Relaxed structures: TiS2

In TiS2, every S atom was replaced by O, Se or Te. Each began in the structure of TiS2, and the atoms and the lattice relaxed within its symmetry.

TiO2 (P-3m1), relaxed in PBE+D3(BJ) (VASP):
{"group": "P-3m1", "cell": {"a": 2.978, "c": 4.515}, "sites": [["O", "2d", "1/3", "2/3", 0.7857], ["Ti", "1a", 0, 0, 0]]}

TiSe2 (P-3m1), held on the lattice of TiS2, relaxed in PBE+D3(BJ) (VASP):
{"group": "P-3m1", "cell": {"a": 3.357, "c": 5.517}, "sites": [["Se", "2d", "1/3", "2/3", 0.7167], ["Ti", "1a", 0, 0, 0]]}
